Nb2TiVO8 (C2/m)

The starting structure is that of VO2 (P4_2/mnm), with 1/2 of the V replaced by Nb and 1/4 of the V replaced by Ti in one ordered arrangement.

How was it computed?
The geometry is from PBE (VASP, 520 eV cutoff) under symmetry constraints. Single-point runs followed with r2SCAN+rVV10 (VASP). Values from the machine-learned potential PET-OMat-S follow a separate relaxation.

Computing times, on virtual CPUs of a shared server
Method | k-points | One run
PBE (VASP) | 7×7×7 | 4.6 min on 12 CPUs
r2SCAN+rVV10 (VASP) | 7×7×7 | 6.1 min on 16 CPUs
PET-OMat-S | n/a | under 1 s on 1 CPU
One run is the wall time to compute the 12-atom cell from scratch, at fixed geometry with those k-points, plus any analysis of its bands, orbitals and charges, which differs between methods.

PBE often misses the gap of magnetic compounds like this one. The spins were started parallel, and another order may lie lower. The k-mesh alone can make changes of about 3% in the density of states, so its trend here is hardly resolved.

Where are the atoms?
data_Nb2TiVO8
_symmetry_space_group_name_H-M 'C2/m'
_symmetry_Int_Tables_number 12
_cell_length_a 9.477
_cell_length_b 6.022
_cell_length_c 4.742
_cell_angle_alpha 90
_cell_angle_beta 90.9
_cell_angle_gamma 90
loop_
_atom_site_label
_atom_site_fract_x
_atom_site_fract_y
_atom_site_fract_z
O1 0.1484 0 0.6987
O2 0.3493 0 0.2969
O3 0.0992 0.2548 0.1984
Ti1 0 0.5 0
V1 0 0 0
Nb1 0.25 0.25 0.5

What does the calculation predict?
Property | Method and value
Formation energy (eV/atom) | PBE gives −2.668
Spin moment per atom (μB) | PBE gives 0.22, r2SCAN+rVV10 gives 0.23
Volume per atom (Å³) | PBE gives 11.28, PET-OMat-S gives 11.59
Bulk modulus (GPa) | PET-OMat-S gives 187

It has no band gap in PBE, and the states at the Fermi level are mainly V d and Nb d.

What is known of its stability?
At 0 K, PET-OMat-S finds it unstable, with imaginary vibration at the zone centre (down to 88i cm⁻¹).